Relaxed structures: InGaPAs

One point defect at a time was put into InGaPAs: As vacancy (site 3 of 3); In vacancy (next to 4 As). The perfect cell has 36 atoms. Its lattice was held, and the atoms relaxed.

InGaPAs (P3m1), relaxed in PBE (VASP):
{"group": "P3m1", "cell": {"a": 4.123, "c": 20.489}, "sites": [["As", "1a", 0, 0, 0.296], ["As", "1b", "1/3", "2/3", 0.1144], ["As", "1b", "1/3", "2/3", 0.4571], ["Ga", "1b", "1/3", "2/3", 0.3357], ["Ga", "1b", "1/3", "2/3", 0.6698], ["Ga", "1b", "1/3", "2/3", 0.9928], ["In", "1a", 0, 0, 0.1654], ["In", "1a", 0, 0, 0.5085], ["In", "1a", 0, 0, 0.8314], ["P", "1a", 0, 0, 0.6344], ["P", "1a", 0, 0, 0.9578], ["P", "1b", "1/3", "2/3", 0.7867]]}

A neutral As vacancy (site 3 of 3) in InGaPAs (P3m1), 36-atom cell, relaxed in PBE (VASP):
{"group": "P31m", "cell": {"a": 7.141, "c": 20.489}, "sites": [["As", "1a", 0, 0, 0.1154], ["As", "2b", "1/3", "2/3", 0.1154], ["As", "2b", "1/3", "2/3", 0.4641], ["As", "3c", 0, 0.3411, 0.2987], ["Ga", "1a", 0, 0, 0.3151], ["Ga", "1a", 0, 0, 0.6729], ["Ga", "1a", 0, 0, 0.9921], ["Ga", "2b", "1/3", "2/3", 0.3441], ["Ga", "2b", "1/3", "2/3", 0.6661], ["Ga", "2b", "1/3", "2/3", 0.9926], ["In", "3c", 0, 0.2721, 0.5053], ["In", "3c", 0, 0.3338, 0.1661], ["In", "3c", 0, 0.3361, 0.8305], ["P", "1a", 0, 0, 0.7893], ["P", "2b", "1/3", "2/3", 0.7843], ["P", "3c", 0, 0.3275, 0.6329], ["P", "3c", 0, 0.3345, 0.9581]]}

A neutral In vacancy (next to 4 As) in InGaPAs (P3m1), 36-atom cell, spin-polarized, relaxed in PBE (VASP):
{"group": "P31m", "cell": {"a": 7.141, "c": 20.489}, "sites": [["As", "1a", 0, 0, 0.2836], ["As", "2b", "1/3", "2/3", 0.2924], ["As", "3c", 0, 0.6688, 0.4538], ["As", "3c", 0, 0.7294, 0.1207], ["Ga", "3c", 0, 0.6651, 0.6708], ["Ga", "3c", 0, 0.6731, 0.999], ["Ga", "3c", 0, 0.675, 0.3297], ["In", "1a", 0, 0, 0.5086], ["In", "1a", 0, 0, 0.8311], ["In", "2b", "1/3", "2/3", 0.1589], ["In", "2b", "1/3", "2/3", 0.5066], ["In", "2b", "1/3", "2/3", 0.8359], ["P", "1a", 0, 0, 0.6354], ["P", "1a", 0, 0, 0.9571], ["P", "2b", "1/3", "2/3", 0.6338], ["P", "2b", "1/3", "2/3", 0.9633], ["P", "3c", 0, 0.6641, 0.7884]]}
